Relaxed structures: ZrTe5

The amount of Pd in ZrTe5 was varied, by putting it in place of one Zr atom in cells of 36 and 24 atoms. In each cell the atoms and the lattice relaxed.

ZrTe5 (Cmcm), relaxed in vdW-DF2 (VASP):
{"group": "Cmcm", "cell": {"a": 4.207, "b": 15.502, "c": 14.308}, "sites": [["Te", "4c", 0, 0.1721, 0.25], ["Te", "8f", 0, 0.287, 0.5655], ["Te", "8f", 0, 0.4307, 0.151], ["Zr", "4c", 0, 0.1813, 0.75]]}

Pd substituting for Zr in ZrTe5 (Cmcm), 16.7% Pd, relaxed in r2SCAN+rVV10 (our DFT code):
36
Lattice="5.9977 -7.3757 -0.2557 -5.9977 -7.3757 -0.2557 0 -0.4271 -13.6341" pbc="T T T"
Te -0.024 -10.957 -13.201
Te -1.974 -3.581 -12.946
Te 2 -3.7 -12.543
Te -0.149 -6.983 -11.59
Te 4.149 -6.983 -11.59
Te -3.998 -6.671 -11.649
Te -1.933 -10.002 -10.841
Te 2 -10.136 -10.683
Pd 2 -5.635 -10.676
Zr -0.016 -12.315 -10.584
Te -0.065 -2.626 -10.586
Zr -1.983 -4.94 -10.328
Te -3.998 -6.614 -8.904
Te 0.063 -6.513 -8.923
Te 3.937 -6.513 -8.923
Te 0.009 -10.602 -8.146
Te -2.007 -3.226 -7.89
Te 2 -3.023 -7.735
Te -2.005 -11.699 -6.323
Te 2 -11.737 -6.298
Te 0.006 -4.323 -6.067
Te -3.998 -8.603 -5.26
Te -0.013 -8.474 -5.164
Te 4.013 -8.474 -5.164
Te -0.006 -12.395 -3.908
Zr -2.02 -10.169 -3.759
Zr 2 -10.16 -3.807
Te -1.992 -5.019 -3.652
Te 2 -5.032 -3.564
Zr 0.022 -2.793 -3.504
Te -3.998 -8.477 -2.395
Te -0.001 -8.481 -2.414
Te 4 -8.481 -2.414
Te 2 -11.762 -1.291
Te -2.046 -11.768 -1.217
Te 0.048 -4.392 -0.961

Pd substituting for Zr in ZrTe5 (Cmcm), 16.7% Pd, relaxed in rVV10 (our DFT code):
36
Lattice="6.1042 -7.3896 -0.3402 -6.1042 -7.3896 -0.3402 0 -0.579 -13.7786" pbc="T T T"
Te -0.02 -11.13 -13.48
Te -2.014 -3.741 -13.14
Te 2.035 -3.867 -12.735
Te -4.069 -6.833 -11.777
Te -0.17 -7.147 -11.723
Te 4.241 -7.147 -11.723
Te -1.956 -10.096 -11.084
Te 2.035 -10.248 -10.964
Zr -0.005 -12.462 -10.801
Pd 2.035 -5.793 -10.783
Te -0.077 -2.707 -10.744
Zr -2.029 -5.072 -10.461
Te -4.069 -6.7 -8.97
Te 0.038 -6.619 -8.993
Te 4.032 -6.619 -8.993
Te 0.014 -10.661 -8.377
Te -2.048 -3.272 -8.037
Te 2.035 -3.057 -7.92
Te -2.047 -11.78 -6.535
Te 2.035 -11.822 -6.488
Te 0.013 -4.391 -6.194
Te -4.069 -8.637 -5.461
Te -0.014 -8.518 -5.374
Te 4.084 -8.518 -5.374
Te -0.012 -12.476 -4.057
Zr 2.035 -10.204 -3.98
Zr -2.059 -10.217 -3.937
Te -2.022 -5.087 -3.717
Te 2.035 -5.103 -3.648
Zr 0.025 -2.827 -3.597
Te -0.004 -8.522 -2.563
Te 4.075 -8.522 -2.563
Te -4.069 -8.536 -2.522
Te -2.082 -11.852 -1.364
Te 2.035 -11.846 -1.438
Te 0.048 -4.463 -1.024

Pd substituting for Zr in ZrTe5 (Cmcm), 16.7% Pd, relaxed in vdW-DF2 (VASP):
36
Lattice="6.2873 -7.7656 -0.3433 -6.2873 -7.7656 -0.3433 0 -0.5894 -14.2727" pbc="T T T"
Te -0.023 -11.713 -13.959
Te -2.071 -3.948 -13.615
Te 2.096 -4.094 -13.104
Te -4.191 -7.118 -12.164
Te -0.213 -7.448 -12.138
Te 4.406 -7.448 -12.138
Te -2.01 -10.7 -11.507
Te 2.096 -10.834 -11.322
Zr 0.002 -13.062 -11.19
Pd 2.096 -6.185 -11.206
Te -0.085 -2.934 -11.164
Zr -2.097 -5.296 -10.847
Te -0.005 -6.939 -9.384
Te 4.197 -6.939 -9.384
Te -4.191 -6.984 -9.338
Te 0.01 -11.25 -8.661
Te -2.104 -3.485 -8.317
Te 2.096 -3.208 -8.116
Te -2.114 -12.316 -6.754
Te 2.096 -12.381 -6.676
Te 0.019 -4.55 -6.411
Te -4.191 -9.079 -5.549
Te -0.012 -8.986 -5.507
Te 4.204 -8.986 -5.507
Te -0.002 -13.009 -4.212
Zr -2.116 -10.732 -4.054
Zr 2.096 -10.713 -4.106
Te -2.092 -5.244 -3.869
Te 2.096 -5.253 -3.761
Zr 0.021 -2.967 -3.711
Te -0.003 -8.993 -2.673
Te 4.195 -8.993 -2.673
Te -4.191 -9.015 -2.624
Te 2.096 -12.395 -1.479
Te -2.138 -12.395 -1.391
Te 0.044 -4.63 -1.047

Pd substituting for Zr in ZrTe5 (Cmcm), 25% Pd, relaxed in r2SCAN+rVV10 (our DFT code):
24
Lattice="-2.0251 7.4679 0 8.0448 -0.0145 0 -4.0224 0.0073 -13.3371" pbc="T T T"
Te -0.014 4.374 -12.515
Te -4.036 4.178 -12
Te -1.912 0.967 -11.353
Te 1.907 1.036 -11.351
Pd 4.043 2.147 -10.003
Zr -0.027 2.837 -10.003
Te -1.895 5.197 -10.003
Te 1.882 5.165 -10.003
Te -1.912 0.967 -8.653
Te 1.907 1.036 -8.655
Te 4.009 4.164 -8.006
Te -0.014 4.374 -7.491
Te 2.05 3.182 -5.858
Te -2.079 3.18 -5.845
Te 4.023 6.416 -4.751
Te -0.004 6.466 -4.683
Te -0.003 2.541 -3.32
Te 4.019 2.534 -3.349
Zr -2.016 4.773 -3.331
Zr 2.006 4.765 -3.338
Te 4.018 6.459 -1.985
Te 0 6.423 -1.917
Te 1.943 3.173 -0.823
Te 6.072 3.175 -0.811

Pd substituting for Zr in ZrTe5 (Cmcm), 25% Pd, relaxed in rVV10 (our DFT code):
24
Lattice="-2.0652 7.464 0 8.1862 -0.0193 0 -4.0931 0.0097 -13.5157" pbc="T T T"
Te -0.017 4.403 -12.689
Te -4.112 4.211 -12.18
Te -1.935 0.952 -11.518
Te 1.934 1.031 -11.515
Pd 4.122 2.135 -10.137
Zr -0.03 2.84 -10.137
Te -1.92 5.233 -10.137
Te 1.902 5.201 -10.137
Te -1.935 0.952 -8.755
Te 1.934 1.031 -8.758
Te 4.074 4.192 -8.093
Te -0.017 4.403 -7.585
Te -2.115 3.146 -5.92
Te 2.076 3.146 -5.924
Te 4.089 6.4 -4.851
Te -0.006 6.483 -4.741
Te -0.008 2.502 -3.37
Te 4.085 2.492 -3.388
Zr -2.056 4.775 -3.378
Zr 2.037 4.766 -3.38
Te 4.087 6.474 -2.017
Te -0.004 6.41 -1.907
Te 1.978 3.137 -0.837
Te 6.169 3.137 -0.834

Pd substituting for Zr in ZrTe5 (Cmcm), 25% Pd, relaxed in vdW-DF2 (VASP):
24
Lattice="-2.1266 7.8364 0 8.4551 -0.0132 0 -4.2276 0.0066 -13.9747" pbc="T T T"
Te -0.013 4.569 -13.118
Te -4.248 4.355 -12.587
Te -1.981 1.045 -11.871
Te 1.967 1.09 -11.87
Pd 4.233 2.207 -10.481
Zr -0.017 2.995 -10.481
Te -1.988 5.382 -10.481
Te 1.99 5.367 -10.481
Te -1.981 1.045 -9.091
Te 1.967 1.09 -9.092
Te 4.207 4.342 -8.375
Te -0.013 4.569 -7.844
Te -2.176 3.367 -6.112
Te 2.145 3.363 -6.125
Te 4.231 6.709 -4.956
Te 0 6.764 -4.877
Te 0.006 2.738 -3.461
Te 4.234 2.732 -3.527
Zr -2.115 5.022 -3.49
Zr 2.112 5.015 -3.497
Te 4.227 6.757 -2.11
Te 0.003 6.716 -2.031
Te 2.051 3.36 -0.875
Te 6.373 3.357 -0.863
